Relaxed structures: PdSe2Br6

In PdSe2Br6 at 4 GPa, every Br atom was replaced by Cl or I. Each began in the structure of PdSe2Br6, and the atoms and the lattice relaxed at 4 GPa within its symmetry.

PdSe2Br6 (P-1), at 4 GPa, relaxed in vdW-DF3-opt1 (Quantum ESPRESSO):
{"group": "P-1", "cell": {"a": 3.897, "b": 7.153, "c": 8.559, "alpha": 105.35, "beta": 102.22, "gamma": 92.89}, "sites": [["Br", "2i", 0.0747, 0.5121, 0.2082], ["Br", "2i", 0.2277, 0.1955, 0.4755], ["Br", "2i", 0.3307, 0.1702, 0.8536], ["Pd", "1a", 0, 0, 0], ["Se", "2i", 0.3803, 0.2366, 0.2353]]}

PdSe2Br6 (P-1), at 4 GPa, relaxed in LDA (VASP):
{"group": "P-1", "cell": {"a": 3.808, "b": 7.111, "c": 8.407, "alpha": 104.82, "beta": 102.45, "gamma": 92.6}, "sites": [["Br", "2i", 0.0739, 0.5125, 0.208], ["Br", "2i", 0.2261, 0.1933, 0.4773], ["Br", "2i", 0.3292, 0.1703, 0.8523], ["Pd", "1a", 0, 0, 0], ["Se", "2i", 0.3823, 0.2354, 0.2351]]}

PdSe2Br6 (P-1), at 4 GPa, relaxed in r2SCAN+D3(BJ)-ATM (our DFT code):
{"group": "P-1", "cell": {"a": 3.936, "b": 7.284, "c": 8.564, "alpha": 105.12, "beta": 101.37, "gamma": 92.47}, "sites": [["Br", "2i", 0.0839, 0.5041, 0.2086], ["Br", "2i", 0.2343, 0.1965, 0.4728], ["Br", "2i", 0.3167, 0.1656, 0.8488], ["Pd", "1a", 0, 0, 0], ["Se", "2i", 0.3677, 0.2319, 0.2301]]}

PdSe2Br6 (P-1), at 4 GPa, relaxed in rev-vdW-DF2 (CP2K):
{"group": "P-1", "cell": {"a": 4.019, "b": 7.055, "c": 8.787, "alpha": 72.08, "beta": 77.2, "gamma": 85.9}, "sites": [["Br", "2i", 0.1481, 0.5233, 0.7915], ["Br", "2i", 0.2551, 0.1954, 0.5278], ["Br", "2i", 0.4821, 0.8261, 0.8668], ["Pd", "1a", 0, 0, 0], ["Se", "2i", 0.1307, 0.7514, 0.2426]]}

PdSe2Cl6 (P-1), at 4 GPa, relaxed in r2SCAN+D3(BJ) (our DFT code):
{"group": "P-1", "cell": {"a": 3.906, "b": 6.761, "c": 8.105, "alpha": 105.65, "beta": 98.49, "gamma": 92.49}, "sites": [["Cl", "2i", 0.1197, 0.513, 0.2141], ["Cl", "2i", 0.245, 0.2062, 0.4677], ["Cl", "2i", 0.3089, 0.1465, 0.8351], ["Pd", "1a", 0, 0, 0], ["Se", "2i", 0.3856, 0.24, 0.2293]]}

PdSe2Cl6 (P-1), at 4 GPa, relaxed in rVV10 (our DFT code):
{"group": "P-1", "cell": {"a": 4.035, "b": 6.617, "c": 8.185, "alpha": 105.69, "beta": 99.15, "gamma": 93.57}, "sites": [["Cl", "2i", 0.1084, 0.5252, 0.2173], ["Cl", "2i", 0.2456, 0.2041, 0.4718], ["Cl", "2i", 0.3206, 0.147, 0.8377], ["Pd", "1a", 0, 0, 0], ["Se", "2i", 0.388, 0.2488, 0.235]]}

PdSe2Cl6 (P-1), at 4 GPa, relaxed in r2SCAN+D3(BJ)-ATM (our DFT code):
{"group": "P-1", "cell": {"a": 3.917, "b": 6.768, "c": 8.113, "alpha": 105.61, "beta": 98.43, "gamma": 92.49}, "sites": [["Cl", "2i", 0.1198, 0.5128, 0.2141], ["Cl", "2i", 0.2454, 0.2061, 0.4673], ["Cl", "2i", 0.3087, 0.1461, 0.8352], ["Pd", "1a", 0, 0, 0], ["Se", "2i", 0.3845, 0.2397, 0.2288]]}

PdSe2I6 (P-1), at 4 GPa, relaxed in r2SCAN+D3(BJ) (our DFT code):
{"group": "P-1", "cell": {"a": 4.222, "b": 7.309, "c": 9.661, "alpha": 107.38, "beta": 101.28, "gamma": 94.1}, "sites": [["I", "2i", 0.1679, 0.6461, 0.2114], ["I", "2i", 0.2867, 0.2142, 0.4589], ["I", "2i", 0.4849, 0.2801, 0.1156], ["Pd", "1a", 0, 0, 0], ["Se", "2i", 0.1015, 0.0286, 0.7664]]}

PdSe2I6 (P-1), at 4 GPa, relaxed in rVV10 (our DFT code):
{"group": "P-1", "cell": {"a": 4.253, "b": 7.306, "c": 9.671, "alpha": 105.1, "beta": 100.97, "gamma": 94.79}, "sites": [["I", "2i", 0.1702, 0.6401, 0.2192], ["I", "2i", 0.2986, 0.2175, 0.4592], ["I", "2i", 0.4938, 0.2792, 0.1092], ["Pd", "1a", 0, 0, 0], ["Se", "2i", 0.1041, 0.0272, 0.7608]]}

PdSe2I6 (P-1), at 4 GPa, relaxed in vdW-DF3-opt1 (Quantum ESPRESSO):
{"group": "P-1", "cell": {"a": 4.145, "b": 7.258, "c": 9.506, "alpha": 105.18, "beta": 101.38, "gamma": 94.24}, "sites": [["I", "2i", 0.1703, 0.6369, 0.2177], ["I", "2i", 0.2983, 0.2129, 0.4599], ["I", "2i", 0.4965, 0.2762, 0.1098], ["Pd", "1a", 0, 0, 0], ["Se", "2i", 0.1072, 0.0304, 0.7624]]}

PdSe2I6 (P-1), at 4 GPa, relaxed in LDA (VASP):
{"group": "P-1", "cell": {"a": 4.056, "b": 7.242, "c": 9.359, "alpha": 105.55, "beta": 101.24, "gamma": 93.98}, "sites": [["I", "2i", 0.1731, 0.631, 0.2164], ["I", "2i", 0.3033, 0.2092, 0.462], ["I", "2i", 0.496, 0.7285, 0.8896], ["Pd", "1a", 0, 0, 0], ["Se", "2i", 0.1056, 0.0344, 0.762]]}

PdSe2I6 (P-1), at 4 GPa, relaxed in r2SCAN+D3(BJ)-ATM (our DFT code):
{"group": "P-1", "cell": {"a": 4.233, "b": 7.319, "c": 9.674, "alpha": 107.34, "beta": 101.34, "gamma": 94.09}, "sites": [["I", "2i", 0.1682, 0.6459, 0.2114], ["I", "2i", 0.2865, 0.2135, 0.4584], ["I", "2i", 0.4843, 0.2797, 0.1154], ["Pd", "1a", 0, 0, 0], ["Se", "2i", 0.1003, 0.0291, 0.7667]]}

PdSe2I6 (P-1), at 4 GPa, relaxed in HSE06+D3 (VASP):
{"group": "P-1", "cell": {"a": 4.304, "b": 7.262, "c": 9.654, "alpha": 108.5, "beta": 101.77, "gamma": 94.23}, "sites": [["I", "2i", 0.1608, 0.6517, 0.2079], ["I", "2i", 0.2813, 0.213, 0.4589], ["I", "2i", 0.4755, 0.2838, 0.1204], ["Pd", "1a", 0, 0, 0], ["Se", "2i", 0.1032, 0.03, 0.7695]]}

PdSe2I6 (P-1), at 4 GPa, relaxed in rev-vdW-DF2 (CP2K):
{"group": "P-1", "cell": {"a": 4.247, "b": 7.343, "c": 9.66, "alpha": 105.01, "beta": 101.14, "gamma": 94.63}, "sites": [["I", "2i", 0.1728, 0.6373, 0.2186], ["I", "2i", 0.303, 0.2154, 0.4601], ["I", "2i", 0.4994, 0.2759, 0.109], ["Pd", "1a", 0, 0, 0], ["Se", "2i", 0.1024, 0.0285, 0.7624]]}
